Relaxed structures: GaAlSe2

The amount of Bi in a sheet of GaAlSe2 was varied, by putting it in place of one Se atom (next to 3 Ga) in cells of 36, 16 and 8 atoms. In each cell the atoms and the in-plane lattice relaxed.

A sheet of GaAlSe2, relaxed in r2SCAN (VASP):
4
Lattice="3.7598 0 0 -1.8799 3.2561 0 0 0 17.8517" pbc="T T F"
Se 0 2.171 6.53
Ga 0 0 7.699
Al 0 0 10.19
Se 0 2.171 11.321

A sheet of GaAlSe2, relaxed in PBEsol (GPAW):
4
Lattice="3.7381 0 0 -1.869 3.2373 0 0 0 17.8517" pbc="T T F"
Se 0 2.158 6.496
Ga 0 0 7.694
Al 0 0 10.193
Se 0 2.158 11.358

Bi substituting for Se (next to 3 Ga) in a sheet of GaAlSe2, 5.56% Bi, relaxed in r2SCAN (VASP):
36
Lattice="11.2976 0 0 -5.6488 9.784 0 0 0 17.8517" pbc="T T F"
Bi 0 2.174 5.998
Se 3.788 2.176 6.542
Se 7.509 2.176 6.542
Se -1.896 5.454 6.542
Se 1.896 5.454 6.542
Se -3.756 8.677 6.542
Se 0 8.697 6.546
Se 3.756 8.677 6.542
Se 5.649 5.436 6.561
Ga 0 0.007 7.701
Ga 3.765 0 7.711
Ga 7.532 0 7.711
Ga -1.877 3.258 7.701
Ga 1.877 3.258 7.701
Ga 5.649 3.266 7.738
Ga 0 6.522 7.711
Ga 3.77 6.52 7.738
Ga 7.528 6.52 7.738
Al 3.763 0.002 10.203
Al 7.534 0.002 10.203
Al 1.891 3.266 10.189
Al 5.649 3.263 10.226
Al 9.406 3.266 10.189
Al 0 6.52 10.203
Al 3.768 6.522 10.226
Al 7.53 6.522 10.226
Al 5.649 9.774 10.189
Se 0 2.174 11.304
Se 3.762 2.17 11.337
Se 7.535 2.17 11.337
Se -1.878 5.434 11.337
Se 1.878 5.434 11.337
Se -3.764 8.702 11.337
Se 0 8.697 11.322
Se 3.764 8.702 11.337
Se 5.649 5.436 11.357

Bi substituting for Se (next to 3 Ga) in a sheet of GaAlSe2, 5.56% Bi, relaxed in PBEsol (GPAW):
36
Lattice="11.221 0 0 -5.6105 9.7177 0 0 0 17.8517" pbc="T T F"
Bi 0 2.159 5.974
Se 3.753 2.164 6.508
Se 7.468 2.164 6.508
Se -1.88 5.408 6.508
Se 1.88 5.408 6.508
Se 5.611 5.399 6.514
Se -3.737 8.625 6.508
Se 0 8.638 6.507
Se 3.737 8.625 6.508
Ga 0 0.027 7.702
Ga 3.739 0.001 7.703
Ga 7.482 0.001 7.703
Ga -1.847 3.226 7.702
Ga 1.847 3.226 7.702
Ga 5.611 3.246 7.726
Ga 0 6.477 7.703
Ga 3.746 6.475 7.726
Ga 7.475 6.475 7.726
Al 3.738 0.001 10.204
Al 7.483 0.001 10.204
Al 1.876 3.243 10.199
Al 5.611 3.244 10.224
Al 9.345 3.243 10.199
Al 0 6.476 10.204
Al 3.744 6.476 10.224
Al 7.477 6.476 10.224
Al 5.611 9.71 10.199
Se 0 2.159 11.355
Se 3.738 2.156 11.374
Se 7.483 2.156 11.374
Se -1.866 5.399 11.374
Se 1.866 5.399 11.374
Se 5.611 5.399 11.395
Se -3.738 8.641 11.374
Se 0 8.638 11.361
Se 3.738 8.641 11.374

Bi substituting for Se (next to 3 Ga) in a sheet of GaAlSe2, 12.5% Bi, relaxed in r2SCAN (VASP):
16
Lattice="7.5285 0 0 -3.7643 6.5199 0 0 0 17.8517" pbc="T T F"
Bi 0 2.173 6.017
Se 3.764 2.176 6.555
Se -1.884 5.432 6.555
Se 1.884 5.432 6.555
Ga 0 0.023 7.742
Ga 3.764 0 7.73
Ga -1.862 3.248 7.742
Ga 1.862 3.248 7.742
Al 3.764 0 10.226
Al 1.891 3.265 10.227
Al 5.637 3.265 10.227
Al 3.764 6.509 10.227
Se 0 2.173 11.34
Se 3.764 2.168 11.361
Se -1.878 5.436 11.361
Se 1.878 5.436 11.361

Bi substituting for Se (next to 3 Ga) in a sheet of GaAlSe2, 12.5% Bi, relaxed in PBEsol (GPAW):
16
Lattice="7.4656 0 0 -3.7328 6.4654 0 0 0 17.8517" pbc="T T F"
Bi 0 2.155 5.98
Se 3.733 2.164 6.519
Se -1.874 5.383 6.519
Se 1.874 5.383 6.519
Ga 0 0.046 7.737
Ga 3.733 0 7.713
Ga -1.827 3.21 7.737
Ga 1.827 3.21 7.737
Al 3.733 0 10.219
Al 1.872 3.236 10.232
Al 5.593 3.236 10.232
Al 3.733 6.459 10.232
Se 3.733 2.148 11.399
Se 0 2.155 11.392
Se -1.86 5.391 11.399
Se 1.86 5.391 11.399

Bi substituting for Se (next to 3 Ga) in a sheet of GaAlSe2, 25% Bi, relaxed in r2SCAN (VASP):
8
Lattice="0 6.7498 0 -3.6596 0 0 0 0 17.8517" pbc="T T F"
Bi 0 2.192 6.064
Se -1.83 5.607 6.583
Ga 0 0.029 7.742
Ga -1.83 3.502 7.81
Al 0 6.725 10.235
Al -1.83 3.395 10.286
Se 0 2.199 11.36
Se -1.83 5.601 11.403

Bi substituting for Se (next to 3 Ga) in a sheet of GaAlSe2, 25% Bi, relaxed in PBEsol (GPAW):
8
Lattice="0 6.6945 0 -3.6197 0 0 0 0 17.8517" pbc="T T F"
Bi 0 2.178 6.04
Se -1.81 5.56 6.533
Ga 0 0.04 7.731
Ga -1.81 3.472 7.805
Al 0 6.664 10.233
Al -1.81 3.371 10.292
Se 0 2.171 11.4
Se -1.81 5.553 11.449
